Relaxed structures: GeSiN2O

Films of GeSiN2O with (001) faces were cut to different thicknesses. Each has the bulk's composition, and bare surfaces. Indices refer to the conventional cell of the ordered crystal (P21). The in-plane lattice was held at the bulk's, and all atoms relaxed.

The (001) surface of GeSiN2O (P21), 4.8 Å film, relaxed in PBEsol:
10
Lattice="5.3702 0 0 0 4.9866 0 0 0 16.1733" pbc="T T F"
N 4.028 0.682 6.63
O 2.055 3.449 6.806
Ge 3.702 4.008 6.96
N 4.968 3.004 7.761
Si 4.787 1.287 8.002
Si 1.113 3.781 8.171
N 0.932 0.511 8.412
Ge 2.198 1.515 9.214
O 3.845 0.955 9.368
N 1.873 3.175 9.543
